Relaxed structures: Ta4Ru2N3

Biaxial strain was applied to Ta4Ru2N3 in the (001) plane. Positive strain is tensile. Indices refer to the conventional cell of the ordered crystal (C2/m). The atoms and the rest of the lattice relaxed, so that the only stress is the imposed one.

Ta4Ru2N3 (C2/m), relaxed in r2SCAN (VASP):
{"group": "C2/m", "cell": {"a": 5.189, "b": 9.189, "c": 4.817, "beta": 90.08}, "sites": [["N", "2a", 0, 0, 0], ["N", "4h", 0, 0.3133, 0.5], ["Ru", "4i", 0.1619, 0.5, 0.7337], ["Ta", "8j", 0.1792, 0.1625, 0.7652]]}

Ta4Ru2N3 (C2/m), -0.75% biaxial strain in the (001) plane, relaxed in r2SCAN (VASP):
{"group": "C2/m", "cell": {"a": 5.149, "b": 9.122, "c": 4.856, "beta": 90.04}, "sites": [["N", "2a", 0, 0, 0], ["N", "4h", 0, 0.3144, 0.5], ["Ru", "4i", 0.1633, 0.5, 0.7346], ["Ta", "8j", 0.1787, 0.1628, 0.765]]}

Ta4Ru2N3 (C2/m), -0.75% biaxial strain in the (001) plane, relaxed in PBEsol (VASP):
{"group": "C2/m", "cell": {"a": 5.114, "b": 9.037, "c": 4.845, "beta": 90.3}, "sites": [["N", "2a", 0, 0, 0], ["N", "4h", 0, 0.319, 0.5], ["Ru", "4i", 0.1664, 0.5, 0.7328], ["Ta", "8j", 0.1761, 0.1629, 0.7622]]}

Ta4Ru2N3 (C2/m), +0.75% biaxial strain in the (001) plane, relaxed in r2SCAN (VASP):
{"group": "C2/m", "cell": {"a": 5.227, "b": 9.26, "c": 4.781, "beta": 90.11}, "sites": [["N", "2a", 0, 0, 0], ["N", "4h", 0, 0.3124, 0.5], ["Ru", "4i", 0.1614, 0.5, 0.733], ["Ta", "8j", 0.1798, 0.1622, 0.7653]]}

Ta4Ru2N3 (C2/m), +0.75% biaxial strain in the (001) plane, relaxed in PBEsol (VASP):
{"group": "C2/m", "cell": {"a": 5.192, "b": 9.173, "c": 4.767, "beta": 90.39}, "sites": [["N", "2a", 0, 0, 0], ["N", "4h", 0, 0.3174, 0.5], ["Ru", "4i", 0.1647, 0.5, 0.7311], ["Ta", "8j", 0.177, 0.1623, 0.7626]]}

Ta4Ru2N3 (C2/m), +1.5% biaxial strain in the (001) plane, relaxed in r2SCAN (VASP):
{"group": "C2/m", "cell": {"a": 5.266, "b": 9.329, "c": 4.748, "beta": 90.1}, "sites": [["N", "2a", 0, 0, 0], ["N", "4h", 0, 0.3116, 0.5], ["Ru", "4i", 0.1612, 0.5, 0.7328], ["Ta", "8j", 0.1804, 0.1618, 0.7653]]}

Ta4Ru2N3 (C2/m), +1.5% biaxial strain in the (001) plane, relaxed in PBEsol (VASP):
{"group": "C2/m", "cell": {"a": 5.23, "b": 9.242, "c": 4.731, "beta": 90.39}, "sites": [["N", "2a", 0, 0, 0], ["N", "4h", 0, 0.3168, 0.5], ["Ru", "4i", 0.164, 0.5, 0.7307], ["Ta", "8j", 0.1774, 0.162, 0.7626]]}

Ta4Ru2N3 (C2/m), +1.5% biaxial strain in the (001) plane, other dimensions held, relaxed in r2SCAN (VASP):
{"group": "C2/m", "cell": {"a": 5.266, "b": 9.329, "c": 4.817, "beta": 90.1}, "sites": [["N", "2a", 0, 0, 0], ["N", "4h", 0, 0.311, 0.5], ["Ru", "4i", 0.1607, 0.5, 0.7329], ["Ta", "8j", 0.1804, 0.162, 0.7655]]}

Ta4Ru2N3 (C2/m), +1.5% biaxial strain in the (001) plane, other dimensions held, relaxed in PBEsol (VASP):
{"group": "C2/m", "cell": {"a": 5.23, "b": 9.242, "c": 4.804, "beta": 90.38}, "sites": [["N", "2a", 0, 0, 0], ["N", "4h", 0, 0.3167, 0.5], ["Ru", "4i", 0.1648, 0.5, 0.7298], ["Ta", "8j", 0.177, 0.1621, 0.7624]]}
